Relaxed structures: K2NaH2F

Biaxial strain was applied to K2NaH2F in the (001) plane. Positive strain is tensile. Indices refer to the conventional cell of the ordered crystal (Cm). The atoms and the rest of the lattice relaxed, so that the only stress is the imposed one.

K2NaH2F (Cm), -2.4% biaxial strain in the (001) plane, relaxed in r2SCAN:
{"group": "Cm", "cell": {"a": 18.907, "b": 3.635, "c": 6.599, "beta": 109.26}, "sites": [["F", "2a", 0.2401, 0, 0.2674], ["F", "2a", 0.2479, 0.5, 0.7252], ["H", "2a", 0.0832, 0, 0.4216], ["H", "2a", 0.0933, 0.5, 0.9565], ["H", "2a", 0.4144, 0, 0.0982], ["H", "2a", 0.4286, 0.5, 0.5647], ["K", "2a", 0.0026, 0, 0.0019], ["K", "2a", 0.1675, 0, 0.8333], ["K", "2a", 0.3224, 0.5, 0.1603], ["K", "2a", 0.3329, 0, 0.6563], ["Na", "2a", 0.1687, 0.5, 0.3422], ["Na", "2a", 0.4985, 0, 0.4725]]}

K2NaH2F (Cm), -2.4% biaxial strain in the (001) plane, relaxed in PBEsol:
{"group": "Cm", "cell": {"a": 18.839, "b": 3.624, "c": 6.553, "beta": 109.23}, "sites": [["F", "2a", 0.2402, 0, 0.264], ["F", "2a", 0.2487, 0.5, 0.7299], ["H", "2a", 0.0844, 0, 0.4196], ["H", "2a", 0.0896, 0.5, 0.9417], ["H", "2a", 0.4154, 0, 0.1006], ["H", "2a", 0.4283, 0.5, 0.5673], ["K", "2a", 0.0018, 0, 0.003], ["K", "2a", 0.1672, 0, 0.8325], ["K", "2a", 0.3246, 0.5, 0.1633], ["K", "2a", 0.3326, 0, 0.6568], ["Na", "2a", 0.1674, 0.5, 0.339], ["Na", "2a", 0.4998, 0, 0.4824]]}

K2NaH2F (Cm), -1.2% biaxial strain in the (001) plane, relaxed in r2SCAN:
{"group": "Cm", "cell": {"a": 19.139, "b": 3.68, "c": 6.549, "beta": 109.43}, "sites": [["F", "2a", 0.24, 0, 0.2647], ["F", "2a", 0.2478, 0.5, 0.7239], ["H", "2a", 0.0839, 0, 0.4213], ["H", "2a", 0.0911, 0.5, 0.9449], ["H", "2a", 0.4146, 0, 0.1001], ["H", "2a", 0.4278, 0.5, 0.5666], ["K", "2a", 0.0025, 0, 0.0036], ["K", "2a", 0.1682, 0, 0.8331], ["K", "2a", 0.3232, 0.5, 0.1618], ["K", "2a", 0.3323, 0, 0.657], ["Na", "2a", 0.1691, 0.5, 0.3417], ["Na", "2a", 0.4994, 0, 0.4812]]}

K2NaH2F (Cm), -1.2% biaxial strain in the (001) plane, relaxed in PBEsol:
{"group": "Cm", "cell": {"a": 19.071, "b": 3.668, "c": 6.512, "beta": 109.34}, "sites": [["F", "2a", 0.2407, 0, 0.2623], ["F", "2a", 0.2485, 0.5, 0.7286], ["H", "2a", 0.0846, 0, 0.4195], ["H", "2a", 0.0891, 0.5, 0.9382], ["H", "2a", 0.4155, 0, 0.1013], ["H", "2a", 0.4276, 0.5, 0.5685], ["K", "2a", 0.002, 0, 0.0036], ["K", "2a", 0.1676, 0, 0.8324], ["K", "2a", 0.3249, 0.5, 0.1637], ["K", "2a", 0.3319, 0, 0.6575], ["Na", "2a", 0.1678, 0.5, 0.3388], ["Na", "2a", 0.4998, 0, 0.4854]]}

K2NaH2F (Cm), +1.2% biaxial strain in the (001) plane, relaxed in r2SCAN:
{"group": "Cm", "cell": {"a": 19.496, "b": 3.769, "c": 6.48, "beta": 108.91}, "sites": [["F", "2a", 0.2522, 0, 0.2273], ["F", "2a", 0.2594, 0.5, 0.7799], ["H", "2a", 0.0737, 0, 0.7171], ["H", "2a", 0.085, 0.5, 0.2733], ["H", "2a", 0.4112, 0, 0.7542], ["H", "2a", 0.4147, 0.5, 0.2495], ["K", "2a", 0.169, 0.5, 0.9968], ["K", "2a", 0.1759, 0, 0.515], ["K", "2a", 0.3311, 0.5, 0.4945], ["K", "2a", 0.4974, 0.5, 0], ["Na", "2a", 0.0002, 0.5, 0.4909], ["Na", "2a", 0.3302, 0, 0.0016]]}

K2NaH2F (Cm), +1.2% biaxial strain in the (001) plane, relaxed in PBEsol:
{"group": "Cm", "cell": {"a": 19.423, "b": 3.757, "c": 6.444, "beta": 108.86}, "sites": [["F", "2a", 0.2519, 0, 0.2301], ["F", "2a", 0.2583, 0.5, 0.7757], ["H", "2a", 0.0738, 0, 0.7184], ["H", "2a", 0.0842, 0.5, 0.272], ["H", "2a", 0.412, 0, 0.7547], ["H", "2a", 0.4144, 0.5, 0.2476], ["K", "2a", 0.1694, 0.5, 0.9977], ["K", "2a", 0.1745, 0, 0.5133], ["K", "2a", 0.3318, 0.5, 0.4958], ["K", "2a", 0.4977, 0.5, 0.0005], ["Na", "2a", 0.0004, 0.5, 0.4923], ["Na", "2a", 0.3315, 0, 0.0019]]}

K2NaH2F (Cm), +2.4% biaxial strain in the (001) plane, relaxed in r2SCAN:
{"group": "Cm", "cell": {"a": 19.609, "b": 3.814, "c": 6.456, "beta": 108.15}, "sites": [["F", "2a", 0.2412, 0, 0.2227], ["F", "2a", 0.2477, 0.5, 0.7731], ["H", "2a", 0.0859, 0, 0.7523], ["H", "2a", 0.0884, 0.5, 0.2478], ["H", "2a", 0.4153, 0, 0.7257], ["H", "2a", 0.4257, 0.5, 0.2804], ["K", "2a", 0.0027, 0, 0.9997], ["K", "2a", 0.169, 0, 0.5063], ["K", "2a", 0.3244, 0.5, 0.4851], ["K", "2a", 0.3302, 0, 0.001], ["Na", "2a", 0.17, 0.5, 0.9994], ["Na", "2a", 0.4995, 0, 0.5064]]}

K2NaH2F (Cm), +2.4% biaxial strain in the (001) plane, relaxed in PBEsol:
{"group": "Cm", "cell": {"a": 19.526, "b": 3.802, "c": 6.42, "beta": 108.06}, "sites": [["F", "2a", 0.2424, 0, 0.2272], ["F", "2a", 0.2479, 0.5, 0.7706], ["H", "2a", 0.0861, 0, 0.7537], ["H", "2a", 0.0878, 0.5, 0.2466], ["H", "2a", 0.4161, 0, 0.7272], ["H", "2a", 0.4257, 0.5, 0.2795], ["K", "2a", 0.0024, 0, 0.9993], ["K", "2a", 0.1683, 0, 0.5047], ["K", "2a", 0.3257, 0.5, 0.487], ["K", "2a", 0.3299, 0, 0.0002], ["Na", "2a", 0.1686, 0.5, 0.9986], ["Na", "2a", 0.4992, 0, 0.5053]]}

K2NaH2F (Cm), +2.4% biaxial strain in the (001) plane, other dimensions held, relaxed in r2SCAN:
{"group": "Cm", "cell": {"a": 19.653, "b": 3.814, "c": 6.525, "beta": 108.54}, "sites": [["F", "2a", 0.2415, 0, 0.2228], ["F", "2a", 0.2475, 0.5, 0.7728], ["H", "2a", 0.0852, 0, 0.7499], ["H", "2a", 0.0897, 0.5, 0.2444], ["H", "2a", 0.4151, 0, 0.7269], ["H", "2a", 0.4258, 0.5, 0.2812], ["K", "2a", 0.003, 0, 0.0008], ["K", "2a", 0.169, 0, 0.5057], ["K", "2a", 0.3241, 0.5, 0.4854], ["K", "2a", 0.3299, 0, 0.0012], ["Na", "2a", 0.1702, 0.5, 0.9996], ["Na", "2a", 0.4989, 0, 0.5092]]}

K2NaH2F (Cm), +2.4% biaxial strain in the (001) plane, other dimensions held, relaxed in PBEsol:
{"group": "Cm", "cell": {"a": 19.589, "b": 3.802, "c": 6.489, "beta": 108.52}, "sites": [["F", "2a", 0.2426, 0, 0.2271], ["F", "2a", 0.2479, 0.5, 0.7699], ["H", "2a", 0.0859, 0, 0.7528], ["H", "2a", 0.0886, 0.5, 0.2445], ["H", "2a", 0.4159, 0, 0.7281], ["H", "2a", 0.4258, 0.5, 0.2802], ["K", "2a", 0.0026, 0, 0], ["K", "2a", 0.1683, 0, 0.5042], ["K", "2a", 0.3255, 0.5, 0.487], ["K", "2a", 0.3295, 0, 0.0004], ["Na", "2a", 0.1687, 0.5, 0.9986], ["Na", "2a", 0.4988, 0, 0.5071]]}
